Relaxed structures: Nb

In pure Nb, one Nb atom in 32 was replaced by Rh, La or Ce. All runs used one cell of 32 atoms, in which the atoms and the lattice relaxed.

Rh substituting for Nb in Nb (Im-3m), 1 in 32, relaxed in r2SCAN:
{"group": "Fm-3m", "cell": {"a": 13.17}, "sites": [["Nb", "4b", 0, 0, 0.5], ["Nb", "8c", 0.25, 0.25, 0.25], ["Nb", "24d", 0, 0.25, 0.25], ["Nb", "24e", 0, 0, 0.2508], ["Nb", "32f", 0.1237, 0.1237, 0.1237], ["Nb", "32f", 0.1259, 0.1259, 0.3741], ["Rh", "4a", 0, 0, 0]]}

Rh substituting for Nb in Nb (Im-3m), 1 in 32, relaxed in PBEsol:
{"group": "Fm-3m", "cell": {"a": 13.049}, "sites": [["Nb", "4b", 0, 0, 0.5], ["Nb", "8c", 0.25, 0.25, 0.25], ["Nb", "24d", 0, 0.25, 0.25], ["Nb", "24e", 0, 0, 0.2502], ["Nb", "32f", 0.1238, 0.1238, 0.1238], ["Nb", "32f", 0.1258, 0.1258, 0.3742], ["Rh", "4a", 0, 0, 0]]}

La substituting for Nb in Nb (Im-3m), 1 in 32, relaxed in r2SCAN:
{"group": "Fm-3m", "cell": {"a": 13.282}, "sites": [["La", "4a", 0, 0, 0], ["Nb", "4b", 0, 0, 0.5], ["Nb", "8c", 0.25, 0.25, 0.25], ["Nb", "24d", 0, 0.25, 0.25], ["Nb", "24e", 0, 0, 0.2535], ["Nb", "32f", 0.1246, 0.1246, 0.3754], ["Nb", "32f", 0.1284, 0.1284, 0.1284]]}

La substituting for Nb in Nb (Im-3m), 1 in 32, relaxed in PBEsol:
{"group": "Fm-3m", "cell": {"a": 13.148}, "sites": [["La", "4a", 0, 0, 0], ["Nb", "4b", 0, 0, 0.5], ["Nb", "8c", 0.25, 0.25, 0.25], ["Nb", "24d", 0, 0.25, 0.25], ["Nb", "24e", 0, 0, 0.2536], ["Nb", "32f", 0.1247, 0.1247, 0.3753], ["Nb", "32f", 0.1279, 0.1279, 0.1279]]}

Ce substituting for Nb in Nb (Im-3m), 1 in 32, relaxed in r2SCAN:
{"group": "Fm-3m", "cell": {"a": 13.252}, "sites": [["Ce", "4a", 0, 0, 0], ["Nb", "4b", 0, 0, 0.5], ["Nb", "8c", 0.25, 0.25, 0.25], ["Nb", "24d", 0, 0.25, 0.25], ["Nb", "24e", 0, 0, 0.2528], ["Nb", "32f", 0.125, 0.125, 0.375], ["Nb", "32f", 0.1264, 0.1264, 0.1264]]}

Ce substituting for Nb in Nb (Im-3m), 1 in 32, relaxed in PBEsol:
{"group": "Fm-3m", "cell": {"a": 13.121}, "sites": [["Ce", "4a", 0, 0, 0], ["Nb", "4b", 0, 0, 0.5], ["Nb", "8c", 0.25, 0.25, 0.25], ["Nb", "24d", 0, 0.25, 0.25], ["Nb", "24e", 0, 0, 0.2534], ["Nb", "32f", 0.1251, 0.1251, 0.3749], ["Nb", "32f", 0.1261, 0.1261, 0.1261]]}
